Relaxed structures: In2AlAs3

A uniaxial stress strained In2AlAs3 along [1-100]. Positive strain is tensile. Indices refer to the conventional cell of the ordered crystal (P3m1). On the cubic axes of the simpler crystal in which Al and In aren't told apart, [1-100] is of the type <211>. The atoms and the rest of the lattice relaxed, so that the only stress is the imposed one.

In2AlAs3 (P3m1), -1% uniaxial strain along [1-100], relaxed in PBEsol (GPAW):
{"group": "Cm", "cell": {"a": 7.209, "b": 4.22, "c": 10.314, "beta": 90.28}, "sites": [["Al", "2a", 0.4998, 0.5, 0.9995], ["As", "2a", 0.0004, 0, 0.2371], ["As", "2a", 0.1673, 0.5, 0.5821], ["As", "2a", 0.3339, 0, 0.9293], ["In", "2a", 0.1658, 0.5, 0.3284], ["In", "2a", 0.3328, 0, 0.6736]]}

In2AlAs3 (P3m1), -2% uniaxial strain along [1-100], relaxed in PBEsol (GPAW):
{"group": "Cm", "cell": {"a": 7.136, "b": 4.237, "c": 10.332, "beta": 90.57}, "sites": [["Al", "2a", 0.4994, 0.5, 0.9996], ["As", "2a", 0.0009, 0, 0.2368], ["As", "2a", 0.1681, 0.5, 0.5818], ["As", "2a", 0.3346, 0, 0.9291], ["In", "2a", 0.1648, 0.5, 0.3287], ["In", "2a", 0.3322, 0, 0.674]]}

In2AlAs3 (P3m1), -3% uniaxial strain along [1-100], relaxed in PBEsol (GPAW):
{"group": "Cm", "cell": {"a": 7.063, "b": 4.255, "c": 10.35, "beta": 90.9}, "sites": [["Al", "2a", 0.4989, 0.5, 0.9998], ["As", "2a", 0.0013, 0, 0.2365], ["As", "2a", 0.1691, 0.5, 0.5816], ["As", "2a", 0.3351, 0, 0.9289], ["In", "2a", 0.1639, 0.5, 0.329], ["In", "2a", 0.3317, 0, 0.6743]]}

In2AlAs3 (P3m1), -3% uniaxial strain along [1-100], other dimensions held, relaxed in PBEsol (GPAW):
{"group": "Cm", "cell": {"a": 7.063, "b": 4.204, "c": 10.295, "beta": 90.0}, "sites": [["Al", "2a", 0.4995, 0.5, 0.0004], ["As", "2a", 0.0008, 0, 0.7638], ["As", "2a", 0.169, 0.5, 0.4185], ["As", "2a", 0.3357, 0, 0.071], ["In", "2a", 0.1633, 0.5, 0.6709], ["In", "2a", 0.3316, 0, 0.3254]]}
